Crystal record: W3Mo2C2As3 (P3m1)

This crystal was modelled from W3Mo2C2N3 (P3m1; itself made from WN by substitution) by replacing N by As.

VASP relaxed the cell in r2SCAN, with PBE PAW potentials (C, As, Mo_sv, W_sv), a 520 eV cutoff, Gaussian smearing of 0.1 eV. A copy was also relaxed with PBEsol (VASP) and the machine-learned potential PET-OMAD-S.

Computing times, on virtual CPUs of a shared Intel Xeon server
Method | k-points | One run
r2SCAN (VASP) | 11×11×2 | not given
r2SCAN (GPAW) | 11×11×2 | 4.6 min on 8 CPUs
PBEsol (VASP) | 11×11×2 | not given
MS2 (VASP) | 11×11×2 | not given
PET-OMAD-S | n/a | under 1 s on 1 CPU
One run is the wall time to compute the 10-atom cell from scratch, at fixed geometry with those k-points, plus any analysis of its bands, orbitals and charges, which differs between methods.

The formation energy's elemental references include diamond-cubic C. The density of states is a broadened average over interpolated bands, and can be 20% or more from the value at the Fermi level itself.

data_W3Mo2C2As3
_symmetry_space_group_name_H-M 'P3m1'
_symmetry_Int_Tables_number 156
_cell_length_a 3.118
_cell_length_b 3.118
_cell_length_c 16.24
_cell_angle_alpha 90
_cell_angle_beta 90
_cell_angle_gamma 120
loop_
_atom_site_label
_atom_site_fract_x
_atom_site_fract_y
_atom_site_fract_z
C1 0 0 0.0054
C2 0 0 0.3945
As1 0 0 0.8109
As2 0 0 0.5896
As3 0 0 0.1996
Mo1 0.3333 0.6667 0.9214
Mo2 0.3333 0.6667 0.0885
W1 0.3333 0.6667 0.7004
W2 0.3333 0.6667 0.4787
W3 0.3333 0.6667 0.311

Property | Method and value
Formation energy (eV/atom) | r2SCAN gives 0.073, PBEsol gives 0.026
Volume per atom (Å³) | r2SCAN gives 13.67, PBEsol gives 13.43, PET-OMAD-S gives 13.39
Bulk modulus (GPa) | PET-OMAD-S gives 251
Density of states at E_F (states/eV per atom) | r2SCAN gives 0.48, PBEsol gives 0.51

It has no band gap in r2SCAN, and the states at the Fermi level are mainly W d and Mo d.

At 0 K, PET-OMAD-S finds no imaginary vibration in a supercell of 40 atoms. In r2SCAN it is unstable against its elements.